Crystal record: RuNi7Si4 (P-3m1)

RuNi7Si4 was derived from IrNi7Si4 (P-3m1; itself made from Ni2Si by substitution) by replacing Ir by Ru.

How was it computed?
Structure relaxed by PBE in the program VASP. Relaxed separately: the machine-learned potential PET-OMat-S.

Computing times, on virtual CPUs of a shared server
Method | k-points | One run
PBE (VASP) | 10×10×3 | 2.4 min on 1 CPU
r2SCAN+rVV10 (VASP) | 10×10×3 | 7.4 min on 4 CPUs
PET-OMat-S | n/a | under 1 s on 1 CPU
One run is the wall time to compute the 12-atom cell from scratch, at fixed geometry with those k-points, plus any analysis of its bands, orbitals and charges, which differs between methods.

A machine-learned potential finds that this structure, once disturbed, distorts and gains at least 56 meV per atom. The density of states is a broadened average over interpolated bands, and can be 20% or more from the value at the Fermi level itself. The properties listed below are for a state with no moment on Ni. A review of the runs doubts the density of states, as the average over energy may be far from the value at the Fermi level itself, and can even change the other way.

What does the calculation predict?
Method | Formation energy (eV/atom) | Volume per atom (Å³) | Bulk modulus (GPa) | Density of states within 0.4 eV of E_F (states/eV per atom)
PBE | −0.496 | 11.30 | n/a | 0.55
PET-OMat-S | −0.483 | 11.23 | 212 | n/a

It has no band gap in PBE, and the states at the Fermi level are mainly Ni d. The tight-binding model GFN1-xTB has no result, as its cell changes shape by over a third as it relaxes.

What is known of its stability?
At 0 K, PET-OMat-S finds it unstable, with imaginary vibration in a supercell of 48 atoms (down to 67i cm⁻¹).

Where are the atoms?
data_RuNi7Si4
_symmetry_space_group_name_H-M 'P-3m1'
_symmetry_Int_Tables_number 164
_cell_length_a 3.921
_cell_length_b 3.921
_cell_length_c 10.182
_cell_angle_alpha 90
_cell_angle_beta 90
_cell_angle_gamma 120
loop_
_atom_site_label
_atom_site_fract_x
_atom_site_fract_y
_atom_site_fract_z
Si1 0.3333 0.6667 0.1213
Si2 0.6667 0.3333 0.3801
Ni1 0.6667 0.3333 0.1222
Ni2 0 0 0
Ni3 0 0 0.2418
Ni4 0.3333 0.6667 0.3562
Ru1 0 0 0.5